Relaxed structures from a DFT study of Ge on Sn's site in SnO2 (P42/mnm); neutral

They can include metastable forms, forms that only their symmetry keeps from distorting, and reference structures, such as a clean host or a free molecule. Many lattices were held, and may come from another functional.

A supercell with the defect (1 Ge, 48 O and 23 Sn atoms), relaxed in r2SCAN:
72
Lattice="9.5296 0 0 0 9.5296 0 0 0 9.6208" pbc="T T T"
Ge 0 0 0
Sn 4.765 0 0
O 1.38 1.38 0
O 6.201 1.47 0
O 3.281 3.281 0
O 8.06 3.328 0
Sn 0 4.765 0
Sn 4.765 4.765 0
O 1.469 6.201 0
O 6.249 6.248 0
O 3.328 8.06 0
O 8.15 8.15 0
O 8.643 0.887 1.486
O 0.886 8.643 1.486
O 3.828 0.915 1.602
Sn 2.349 2.349 1.591
Sn 7.167 2.362 1.588
O 0.915 3.828 1.602
O 5.696 3.834 1.599
O 3.834 5.696 1.599
O 8.615 5.701 1.602
Sn 2.362 7.167 1.588
Sn 7.181 7.18 1.591
O 5.701 8.614 1.602
Sn 0 0 3.169
Sn 4.765 0 3.204
O 1.45 1.45 3.212
O 6.248 1.438 3.196
O 3.3 3.3 3.193
O 8.092 3.282 3.196
Sn 0 4.765 3.204
Sn 4.765 4.765 3.199
O 1.438 6.248 3.196
O 6.23 6.23 3.193
O 3.281 8.092 3.196
O 8.08 8.08 3.212
O 3.852 0.934 4.81
O 8.612 0.918 4.811
Sn 2.39 2.39 4.81
Sn 7.156 2.373 4.811
O 5.694 3.836 4.811
O 0.934 3.852 4.811
O 3.836 5.694 4.81
O 8.595 5.678 4.81
Sn 7.14 7.14 4.811
Sn 2.373 7.156 4.81
O 0.918 8.612 4.81
O 5.678 8.595 4.811
Sn 4.765 0 6.418
O 1.45 1.45 6.409
O 6.248 1.438 6.425
O 3.3 3.3 6.428
O 8.092 3.281 6.425
Sn 0 4.765 6.418
Sn 4.765 4.765 6.423
O 1.438 6.248 6.425
O 6.23 6.23 6.428
O 3.281 8.092 6.425
O 8.08 8.08 6.409
Sn 0 0 6.452
O 3.828 0.915 8.019
Sn 2.349 2.349 8.03
Sn 7.167 2.362 8.033
O 0.915 3.828 8.019
O 5.696 3.834 8.022
O 3.834 5.695 8.022
O 8.615 5.701 8.019
Sn 2.362 7.167 8.033
Sn 7.181 7.181 8.03
O 5.701 8.614 8.019
O 8.643 0.886 8.135
O 0.886 8.643 8.135

A supercell with the defect (1 Ge, 128 O and 63 Sn atoms), relaxed in r2SCAN:
192
Lattice="-9.5296 -9.5296 0 9.5296 -9.5296 0 0 -9.5296 12.8278" pbc="T T T"
O -1.471 -15.727 0
Sn -0.002 -14.289 0
O -3.305 -12.835 0
O 1.457 -12.835 0
O -6.197 -11.001 0
O -1.457 -10.986 0
O 3.305 -10.986 0
Sn -4.759 -9.531 0
Sn 0 -9.53 0
Sn 4.759 -9.528 0
O -8.148 -8.148 0
O -3.305 -8.074 0
O 1.457 -8.073 0
O 6.197 -8.059 0
O -6.245 -6.244 0
O -1.457 -6.224 0
O 3.305 -6.224 0
Sn -4.765 -4.765 0
Sn 0.002 -4.77 0
Sn 4.765 -4.765 0
O -3.285 -3.285 0
O 1.471 -3.332 0
O -1.382 -1.382 0
Ge 0 0 0
O -0.888 -18.171 1.475
O -8.641 -10.418 1.475
Sn -2.366 -16.693 1.585
Sn 2.351 -16.708 1.587
O -3.834 -15.225 1.604
O 0.92 -15.226 1.597
O -5.695 -13.364 1.604
O -0.92 -13.363 1.607
O 3.84 -13.369 1.597
Sn -7.164 -11.895 1.585
Sn -2.381 -11.911 1.605
Sn 2.381 -11.91 1.605
Sn 7.178 -11.881 1.587
O -3.834 -10.45 1.607
O 0.924 -10.454 1.608
O 5.696 -10.45 1.597
O -5.696 -8.61 1.597
O -0.924 -8.605 1.608
O 3.834 -8.609 1.607
Sn -2.381 -7.149 1.605
Sn 2.382 -7.148 1.605
O -3.84 -5.69 1.597
O 0.92 -5.696 1.607
O -0.92 -3.834 1.597
Sn 0 -19.059 3.143
O -3.283 -17.621 3.19
O 1.449 -17.61 3.2
O -1.438 -15.776 3.19
O 3.3 -15.758 3.19
Sn -4.765 -14.294 3.198
Sn 0.003 -14.297 3.204
Sn 4.765 -14.294 3.203
O -8.091 -12.813 3.19
O -3.306 -12.836 3.208
O 1.459 -12.838 3.209
O 6.229 -12.83 3.19
O -6.246 -10.967 3.19
O -1.456 -10.986 3.212
O 3.308 -10.988 3.209
O 8.08 -10.979 3.2
Sn -4.767 -9.527 3.204
Sn 0 -9.529 3.218
Sn 4.768 -9.533 3.204
O -3.308 -8.071 3.209
O 1.457 -8.073 3.212
O -1.459 -6.221 3.209
O 3.306 -6.223 3.208
Sn -0.003 -4.762 3.204
O 0.921 -19.98 4.774
O -0.921 -18.138 4.775
O 3.84 -18.132 4.809
Sn -2.378 -16.682 4.8
Sn 2.386 -16.673 4.802
O -3.837 -15.223 4.803
O 0.927 -15.219 4.809
O 5.689 -15.219 4.81
O -5.693 -13.366 4.803
O -0.928 -13.375 4.808
O 3.84 -13.37 4.81
O 8.603 -13.37 4.809
Sn -7.152 -11.907 4.8
Sn -2.381 -11.911 4.814
Sn 2.381 -11.911 4.815
Sn 7.144 -11.916 4.802
O -3.846 -10.458 4.808
O 0.924 -10.453 4.826
O 5.689 -10.457 4.809
O -0.924 -8.605 4.826
O 3.846 -8.601 4.808
Sn -2.381 -7.148 4.815
Sn 2.382 -7.148 4.814
O 0.928 -5.684 4.808
O -1.459 -20.518 6.405
Sn 0 -19.059 6.386
O -3.304 -17.604 6.407
O 1.459 -17.601 6.405
O -6.221 -15.751 6.415
O -1.455 -15.755 6.407
O 3.308 -15.751 6.413
Sn -4.765 -14.294 6.409
Sn 0 -14.294 6.414
Sn 4.765 -14.294 6.419
O -8.075 -12.834 6.407
O -3.308 -12.838 6.415
O 1.455 -12.834 6.421
O 6.221 -12.838 6.412
O -6.225 -10.984 6.407
O -1.459 -10.988 6.423
O 3.304 -10.984 6.421
Sn -4.765 -9.53 6.414
Sn 0 -9.529 6.442
Sn 4.765 -9.53 6.414
O -3.304 -8.075 6.421
O 1.459 -8.071 6.423
O -1.455 -6.225 6.421
Sn 0 -4.765 6.414
O -0.928 -22.905 8.02
Sn -2.382 -21.441 8.014
Sn 2.382 -21.441 8.013
O -3.846 -19.987 8.02
O 0.924 -19.983 8.002
O -5.689 -18.132 8.019
O -0.924 -18.135 8.002
O 3.846 -18.131 8.02
Sn -7.144 -16.673 8.026
Sn -2.381 -16.678 8.013
Sn 2.381 -16.678 8.014
Sn 7.152 -16.682 8.028
O -8.603 -15.219 8.019
O -3.84 -15.219 8.017
O 0.928 -15.214 8.02
O 5.693 -15.223 8.024
O -5.689 -13.369 8.017
O -0.927 -13.37 8.019
O 3.837 -13.366 8.025
Sn -2.386 -11.915 8.026
Sn 2.378 -11.907 8.028
O -3.84 -10.457 8.019
O 0.921 -10.451 8.053
O -0.921 -8.608 8.053
Sn 0.003 -23.827 9.624
O -3.306 -22.366 9.619
O 1.459 -22.368 9.619
O -1.457 -20.515 9.616
O 3.308 -20.518 9.619
Sn -4.768 -19.056 9.624
Sn 0 -19.059 9.61
Sn 4.768 -19.062 9.624
O -8.08 -17.61 9.628
O -3.308 -17.6 9.619
O 1.456 -17.603 9.616
O 6.247 -17.621 9.638
O -6.229 -15.758 9.638
O -1.459 -15.75 9.619
O 3.306 -15.753 9.619
O 8.091 -15.776 9.638
Sn -4.765 -14.294 9.625
Sn -0.003 -14.291 9.624
Sn 4.765 -14.294 9.629
O -3.3 -12.83 9.638
O 1.438 -12.813 9.638
O -1.449 -10.979 9.628
O 3.283 -10.967 9.638
Sn 0 -9.529 9.685
O 0.92 -24.755 11.231
O -0.92 -22.893 11.221
O 3.84 -22.899 11.231
Sn -2.382 -21.441 11.223
Sn 2.381 -21.44 11.223
O -3.834 -19.98 11.221
O 0.924 -19.983 11.219
O 5.696 -19.979 11.231
O -5.696 -18.139 11.231
O -0.924 -18.135 11.219
O 3.834 -18.139 11.221
Sn -7.178 -16.708 11.24
Sn -2.381 -16.678 11.223
Sn 2.381 -16.678 11.223
Sn 7.164 -16.694 11.243
O -3.84 -15.219 11.231
O 0.92 -15.225 11.221
O 5.695 -15.225 11.224
O -0.92 -13.363 11.231
O 3.834 -13.364 11.224
Sn -2.351 -11.881 11.24
Sn 2.366 -11.895 11.243
O 8.641 -18.171 11.352
O 0.888 -10.418 11.352

A supercell with the defect (1 Ge, 48 O and 23 Sn atoms), relaxed in HSE06:
72
Lattice="9.5124 0 0 0 9.5124 0 0 0 9.5805" pbc="T T T"
Ge 0 0 0
Sn 4.756 0 0
O 1.38 1.38 0
O 6.192 1.467 0
O 3.274 3.274 0
O 8.045 3.32 0
Sn 0 4.756 0
Sn 4.756 4.756 0
O 1.467 6.192 0
O 6.238 6.239 0
O 3.32 8.045 0
O 8.132 8.132 0
O 8.628 0.884 1.482
O 0.884 8.628 1.482
O 3.823 0.913 1.595
Sn 2.345 2.345 1.585
Sn 7.154 2.359 1.581
O 0.912 3.822 1.595
O 5.684 3.829 1.592
O 3.829 5.684 1.592
O 8.6 5.69 1.595
Sn 2.359 7.154 1.581
Sn 7.167 7.167 1.585
O 5.69 8.6 1.595
Sn 0 0 3.157
Sn 4.756 0 3.19
O 1.448 1.448 3.198
O 6.237 1.438 3.183
O 3.293 3.293 3.18
O 8.075 3.276 3.183
Sn 0 4.756 3.19
Sn 4.756 4.756 3.185
O 1.438 6.236 3.183
O 6.219 6.219 3.18
O 3.276 8.075 3.183
O 8.064 8.064 3.198
O 3.845 0.93 4.79
O 8.597 0.915 4.79
Sn 2.385 2.385 4.79
Sn 7.143 2.369 4.79
O 0.93 3.845 4.79
O 5.682 3.83 4.79
O 3.83 5.682 4.79
O 8.582 5.668 4.79
Sn 2.369 7.143 4.79
Sn 7.127 7.127 4.79
O 0.916 8.597 4.79
O 5.668 8.582 4.79
Sn 0 0 6.424
Sn 4.756 0 6.39
O 1.448 1.448 6.383
O 6.237 1.438 6.398
O 3.293 3.293 6.4
O 8.075 3.276 6.398
Sn 0 4.756 6.39
Sn 4.756 4.756 6.395
O 1.438 6.237 6.398
O 6.219 6.219 6.4
O 3.276 8.075 6.398
O 8.064 8.064 6.383
O 3.822 0.912 7.985
Sn 2.345 2.345 7.996
Sn 7.154 2.359 7.999
O 0.913 3.823 7.985
O 5.684 3.829 7.989
O 3.829 5.684 7.988
O 8.6 5.69 7.985
Sn 2.359 7.154 7.999
Sn 7.167 7.167 7.996
O 5.69 8.6 7.985
O 8.628 0.884 8.098
O 0.884 8.628 8.098

A supercell with the defect (1 Ge, 48 O and 23 Sn atoms), relaxed in PBEsol:
72
Lattice="9.5435 0 0 0 9.5435 0 0 0 9.6478" pbc="T T T"
Ge 0 0 0
Sn 4.772 0 0
O 1.388 1.388 0
O 6.211 1.475 0
O 3.285 3.285 0
O 8.068 3.333 0
Sn 0 4.772 0
Sn 4.772 4.772 0
O 1.475 6.211 0
O 6.258 6.258 0
O 3.333 8.068 0
O 8.156 8.156 0
O 8.655 0.888 1.497
O 0.888 8.656 1.496
O 3.836 0.915 1.606
Sn 2.354 2.354 1.596
Sn 7.177 2.367 1.593
O 0.915 3.836 1.606
O 5.702 3.842 1.604
O 3.842 5.702 1.604
O 8.629 5.707 1.606
Sn 2.367 7.177 1.593
Sn 7.19 7.19 1.596
O 5.708 8.629 1.606
Sn 0 0 3.18
Sn 4.772 0 3.213
O 6.259 1.442 3.206
O 1.454 1.454 3.221
O 3.303 3.303 3.202
O 8.102 3.285 3.206
Sn 0 4.772 3.213
Sn 4.772 4.772 3.208
O 6.24 6.24 3.202
O 1.442 6.259 3.206
O 3.285 8.101 3.206
O 8.089 8.089 3.221
O 3.86 0.935 4.824
O 8.626 0.917 4.824
Sn 2.394 2.394 4.824
Sn 7.167 2.377 4.824
O 5.7 3.843 4.824
O 0.935 3.86 4.824
O 3.843 5.7 4.824
O 8.609 5.684 4.824
Sn 7.15 7.15 4.824
Sn 2.377 7.166 4.824
O 0.917 8.626 4.824
O 5.684 8.609 4.824
Sn 4.772 0 6.435
O 6.259 1.442 6.442
O 1.454 1.454 6.427
O 3.303 3.303 6.446
O 8.101 3.285 6.442
Sn 0 4.772 6.435
Sn 4.772 4.772 6.44
O 6.24 6.24 6.446
O 1.442 6.259 6.442
O 3.285 8.102 6.442
O 8.089 8.089 6.427
Sn 0 0 6.468
O 3.836 0.915 8.041
O 0.915 3.836 8.041
O 5.702 3.842 8.044
O 3.842 5.702 8.044
O 8.629 5.708 8.041
O 5.708 8.629 8.041
Sn 2.354 2.354 8.052
Sn 7.177 2.367 8.055
Sn 2.367 7.177 8.055
Sn 7.19 7.19 8.052
O 8.656 0.888 8.151
O 0.888 8.655 8.151
